Relaxed structures: Pb2Bi2Te5

One point defect at a time was put into Pb2Bi2Te5: Te vacancy (next to 6 Bi); Te-on-Bi antisite; Pb interstitial. The perfect cell has 36 atoms. Its lattice was held, and the atoms relaxed.

Pb2Bi2Te5 (P-3m1), relaxed in r2SCAN+rVV10:
{"group": "P-3m1", "cell": {"a": 4.454, "c": 18.444}, "sites": [["Bi", "2d", "1/3", "2/3", 0.8916], ["Pb", "2c", 0, 0, 0.3368], ["Te", "1a", 0, 0, 0], ["Te", "2d", "1/3", "2/3", 0.1997], ["Te", "2d", "1/3", "2/3", 0.5772]]}

A neutral Te vacancy (next to 6 Bi) in Pb2Bi2Te5 (P-3m1), 36-atom cell, relaxed in r2SCAN+rVV10:
35
Lattice="8.9086 0 0 -4.4543 7.715 0 0 0 18.4442" pbc="T T T"
Te 6.634 3.858 -0.002
Bi 2.671 6.606 1.635
Bi 4.433 2.521 1.966
Bi -2.297 6.392 2.027
Bi -0.053 2.629 2.054
Te 6.666 1.223 3.633
Te 0.003 5.181 3.573
Te 2.202 1.278 3.69
Te 4.402 5.112 3.655
Pb 6.686 3.847 6.124
Pb 2.193 3.85 6.187
Pb -0.016 7.707 6.179
Pb 4.425 7.704 6.192
Te 4.439 2.565 7.749
Te -0.035 2.562 7.773
Te -2.244 6.401 7.75
Te 2.199 6.418 7.784
Te 4.459 5.112 10.648
Te 2.236 1.25 10.658
Te 6.665 1.256 10.681
Te 0.001 5.126 10.683
Pb 2.237 3.823 12.244
Pb 4.459 7.683 12.24
Pb 6.683 3.838 12.254
Pb -0.011 7.714 12.307
Te 0.006 2.545 14.743
Te -2.275 6.385 14.799
Te 2.226 6.369 14.777
Te 4.487 2.595 14.861
Bi 6.685 1.206 16.407
Bi 2.304 1.27 16.378
Bi -0.034 5.1 16.465
Bi 4.384 5.616 16.796
Te 2.241 3.882 18.438
Te 0.024 7.674 18.434

A neutral Te vacancy (next to 6 Bi) in Pb2Bi2Te5 (P-3m1), 36-atom cell, relaxed in rVV10:
35
Lattice="9.102 0 0 -4.551 7.8826 0 0 0 18.3795" pbc="T T T"
Bi 2.682 6.731 1.677
Bi 4.528 2.577 1.997
Bi -2.343 6.535 2.034
Bi -0.046 2.666 2.069
Te 0.023 5.296 3.599
Te 6.811 1.25 3.682
Te 2.247 1.298 3.727
Te 4.505 5.221 3.703
Pb -2.245 3.944 6.144
Pb 2.248 3.936 6.206
Pb -0.009 7.872 6.202
Pb 4.526 7.868 6.221
Te -0.023 2.617 7.823
Te 4.555 2.628 7.783
Te -2.285 6.543 7.806
Te 2.249 6.553 7.835
Te 2.278 1.288 10.543
Te 4.551 5.223 10.533
Te 6.808 1.293 10.561
Te -0.001 5.258 10.584
Pb 4.551 7.853 12.146
Pb 4.538 0.028 12.223
Pb 2.284 3.915 12.16
Pb 6.822 3.927 12.166
Te 0 2.594 14.64
Te -2.323 6.523 14.685
Te 2.269 6.513 14.665
Te 4.576 2.665 14.767
Bi 6.831 1.238 16.335
Bi 2.333 1.293 16.298
Bi -0.032 5.21 16.37
Bi 4.488 5.692 16.693
Te 2.279 3.947 18.373
Te 6.782 3.933 18.375
Te 0.014 7.839 18.372

A neutral Te-on-Bi antisite in Pb2Bi2Te5 (P-3m1), 36-atom cell, relaxed in r2SCAN+rVV10:
{"group": "P3m1", "cell": {"a": 8.909, "c": 18.444}, "sites": [["Bi", "1c", "2/3", "1/3", 0.9036], ["Bi", "3d", 0.1676, 0.3353, 0.8853], ["Bi", "3d", 0.5015, 0.0031, 0.099], ["Pb", "1b", "1/3", "2/3", 0.3446], ["Pb", "1b", "1/3", "2/3", 0.6637], ["Pb", "3d", 0.3316, 0.1658, 0.3361], ["Pb", "3d", 0.3343, 0.1672, 0.661], ["Te", "1a", 0, 0, 0.1731], ["Te", "1a", 0, 0, 0.4238], ["Te", "1a", 0, 0, 0.7948], ["Te", "1b", "1/3", "2/3", 0.9941], ["Te", "1c", "2/3", "1/3", 0.1947], ["Te", "1c", "2/3", "1/3", 0.574], ["Te", "3d", 0.167, 0.3339, 0.5763], ["Te", "3d", 0.1869, 0.3738, 0.2002], ["Te", "3d", 0.3267, 0.1634, 0.9977], ["Te", "3d", 0.5023, 0.0046, 0.7979], ["Te", "3d", 0.5039, 0.0079, 0.4243]]}

A neutral Te-on-Bi antisite in Pb2Bi2Te5 (P-3m1), 36-atom cell, relaxed in rVV10:
{"group": "P3m1", "cell": {"a": 9.102, "c": 18.379}, "sites": [["Bi", "1c", "2/3", "1/3", 0.9031], ["Bi", "3d", 0.1676, 0.3351, 0.8844], ["Bi", "3d", 0.5015, 0.003, 0.1015], ["Pb", "1b", "1/3", "2/3", 0.3455], ["Pb", "1b", "1/3", "2/3", 0.6619], ["Pb", "3d", 0.3327, 0.1664, 0.337], ["Pb", "3d", 0.3342, 0.1671, 0.6594], ["Te", "1a", 0, 0, 0.1651], ["Te", "1a", 0, 0, 0.4258], ["Te", "1a", 0, 0, 0.7929], ["Te", "1b", "1/3", "2/3", 0.995], ["Te", "1c", "2/3", "1/3", 0.1988], ["Te", "1c", "2/3", "1/3", 0.5705], ["Te", "3d", 0.1668, 0.3337, 0.5729], ["Te", "3d", 0.1839, 0.3678, 0.2034], ["Te", "3d", 0.3265, 0.1633, 0.9991], ["Te", "3d", 0.5025, 0.005, 0.7958], ["Te", "3d", 0.5036, 0.0073, 0.427]]}

A neutral Pb interstitial in Pb2Bi2Te5 (P-3m1), 36-atom cell, relaxed in r2SCAN+rVV10:
{"group": "P-3m1", "cell": {"a": 8.909, "c": 18.444}, "sites": [["Bi", "2d", "1/3", "2/3", 0.8977], ["Bi", "6i", 0.1679, 0.3359, 0.1051], ["Pb", "1b", 0, 0, 0.5], ["Pb", "2c", 0, 0, 0.3089], ["Pb", "6i", 0.0202, 0.5101, 0.677], ["Te", "1a", 0, 0, 0], ["Te", "2d", "1/3", "2/3", 0.1972], ["Te", "2d", "1/3", "2/3", 0.579], ["Te", "3e", 0, 0.5, 0], ["Te", "6i", 0.1676, 0.3351, 0.4022], ["Te", "6i", 0.1679, 0.3359, 0.8067]]}

A neutral Pb interstitial in Pb2Bi2Te5 (P-3m1), 36-atom cell, relaxed in rVV10:
{"group": "P-3m1", "cell": {"a": 9.102, "c": 18.379}, "sites": [["Bi", "2d", "1/3", "2/3", 0.8965], ["Bi", "6i", 0.1682, 0.3364, 0.1067], ["Pb", "1b", 0, 0, 0.5], ["Pb", "2c", 0, 0, 0.3107], ["Pb", "6i", 0.0219, 0.511, 0.6739], ["Te", "1a", 0, 0, 0], ["Te", "2d", "1/3", "2/3", 0.2005], ["Te", "2d", "1/3", "2/3", 0.5727], ["Te", "3e", 0, 0.5, 0], ["Te", "6i", 0.1679, 0.3358, 0.8042], ["Te", "6i", 0.1695, 0.339, 0.4055]]}
